Relaxed structures: AgO

In AgO, every Ag atom was replaced by Cu or Au. Each began in the structure of AgO, and the atoms and the lattice relaxed within its symmetry.

CuO (C2/c), relaxed in r2SCAN (VASP):
{"group": "C2/c", "cell": {"a": 4.101, "b": 4.096, "c": 5.134, "beta": 90.01}, "sites": [["Cu", "4d", 0.25, 0.25, 0.5], ["O", "4e", 0, 0.0001, 0.75]]}

CuO (started in C2/c), relaxed in PBEsol (VASP) (doubtful: it relaxed to a cell whose proportions differ from the given one's by over 8%):
{"group": "P4_2/mmc", "cell": {"a": 2.897, "c": 5.102}, "sites": [["Cu", "2c", 0, 0.5, 0], ["O", "2e", 0, 0, 0.25]]}

CuO (P21/c), held on the lattice of AgO, relaxed in r2SCAN (VASP):
{"group": "P2_1/c", "cell": {"a": 5.791, "b": 3.523, "c": 5.542, "beta": 107.1}, "sites": [["Cu", "2a", 0, 0, 0], ["Cu", "2d", 0.5, 0, 0.5], ["O", "4e", 0.3175, 0.6407, 0.6511]]}

CuO (P21/c), held on the lattice of AgO, relaxed in PBEsol (VASP):
{"group": "P2_1/c", "cell": {"a": 5.712, "b": 3.538, "c": 5.508, "beta": 107.53}, "sites": [["Cu", "2a", 0, 0, 0], ["Cu", "2d", 0.5, 0, 0.5], ["O", "4e", 0.321, 0.628, 0.6449]]}
